Relaxed structures: MgSnP

The outermost plane of Mg on both faces of a (100) film of MgSnP was replaced by Ca, Cd or In. The film has 12 atoms in its cell. They relaxed, at the in-plane lattice that an earlier step gave it.

A (100) film of MgSnP, about 9 Å thick (on the ordered crystal's own axes), relaxed in PBEsol:
12
Lattice="4.3752 0 0 0 8.1468 0 0 0 19.5634" pbc="T T F"
P 0 6.915 6.348
Mg 2.188 7.978 6.541
Sn 0 4.488 6.921
P 2.188 1.276 8.644
Mg 0 8.119 8.668
Sn 2.188 3.801 8.788
Sn 0 4.346 10.776
Mg 2.188 0.028 10.895
P 0 6.871 10.919
Sn 2.188 3.659 12.642
Mg 0 0.169 13.022
P 2.188 1.231 13.215

A (100) film of MgSnP, about 9 Å thick (on the ordered crystal's own axes), with Ca for the outermost Mg, relaxed in PBEsol:
12
Lattice="4.3752 0 0 0 8.1468 0 0 0 19.8674" pbc="T T F"
Ca 2.188 0.315 6.266
P 0 6.9 6.457
Sn 0 4.507 7.068
P 2.188 1.268 8.84
Mg 0 8.057 8.767
Sn 2.188 3.783 8.944
Sn 0 4.363 10.924
P 0 6.879 11.027
Mg 2.188 0.09 11.1
Sn 2.188 3.64 12.8
P 2.188 1.246 13.41
Ca 0 7.832 13.602

A (100) film of MgSnP, about 9 Å thick (on the ordered crystal's own axes), with Cd for the outermost Mg, relaxed in PBEsol:
12
Lattice="4.3752 0 0 0 8.1468 0 0 0 19.8674" pbc="T T F"
P 0 6.87 6.394
Cd 2.188 7.917 6.762
Sn 0 4.464 7.064
Mg 0 0.006 8.782
P 2.188 1.305 8.878
Sn 2.188 3.829 8.941
Sn 0 4.318 10.926
P 0 6.842 10.989
Mg 2.188 8.141 11.086
Sn 2.188 3.683 12.804
Cd 0 0.23 13.105
P 2.188 1.277 13.474

A (100) film of MgSnP, about 9 Å thick (on the ordered crystal's own axes), with In for the outermost Mg, relaxed in PBEsol:
12
Lattice="4.3752 0 0 0 8.1468 0 0 0 19.8674" pbc="T T F"
In 2.188 0.217 6.354
P 0 6.93 6.551
Sn 0 4.449 6.985
P 2.188 1.305 8.816
Mg 0 8.144 8.81
Sn 2.188 3.843 8.949
Sn 0 4.304 10.919
Mg 2.188 0.003 11.057
P 0 6.842 11.051
Sn 2.188 3.698 12.882
P 2.188 1.217 13.317
In 0 7.93 13.513
